Computed properties of Li2InCl5 (I4/m)

Li2InCl5 was modelled from Li2BiF5 (I4/m) by replacing F by Cl, then replacing Bi by In.

How was it computed?
LDA: plane-wave DFT (VASP), gave the structure
HSE06@PBE: hybrid DFT (GPAW), at the LDA geometry
SevenNet-l3i5: machine-learned potential, relaxed for itself

Computing times, on virtual CPUs of a shared server
Method | k-points | One run
LDA (VASP) | 6×6×6 | not given
HSE06@PBE (GPAW) | 3×3×3 | 1.7 min on 2 CPUs
SevenNet-l3i5 | n/a | under 1 s on 1 CPU
One run is the wall time to compute the 8-atom cell from scratch, at fixed geometry with those k-points, plus any analysis of its bands, orbitals and charges, which differs between methods.

A machine-learned potential finds that this structure, once disturbed, distorts and gains at least 40 meV per atom. The HSE06@PBE k-mesh misses a band edge, which was reached by a step of 0.20 eV along the LDA bands.

What does the calculation predict?
Property | Method and value
Band gap (eV) | LDA gives 2.55, HSE06@PBE gives 4.06
Formation energy (eV/atom) | LDA gives −1.561, SevenNet-l3i5 gives −1.417
Volume per atom (Å³) | LDA gives 20.54, SevenNet-l3i5 gives 23.66
Bulk modulus (GPa) | SevenNet-l3i5 gives 20
Harmonic-mean electron mass (m_e) | LDA gives 0.872
Highest TO phonon at Γ (cm⁻¹) | SevenNet-l3i5 gives 489

In LDA the gap is indirect; the valence edge is mainly Cl p; the conduction edge is mainly In s and Cl p.

What is known of its stability?
At 0 K, local-orbital PBE in the program CP2K finds it unstable, with imaginary vibration at the zone centre (down to 114i cm⁻¹).

Where are the atoms?
The crystal is tetragonal (I4/m). Its primitive cell in extended XYZ format, in Å:
8
Lattice="-3.9373 3.9373 2.6499 3.9373 -3.9373 2.6499 3.9373 3.9373 -2.6499" pbc="T T T"
Li 0 3.937 1.325
Li 3.937 0 1.325
Cl 1.629 3.042 2.65
Cl 3.042 -1.629 2.65
Cl 0.895 5.566 0
Cl 2.308 0.895 0
Cl 0 0 2.65
In 0 0 0

In has 6 Cl at 2.48 to 2.65 Å.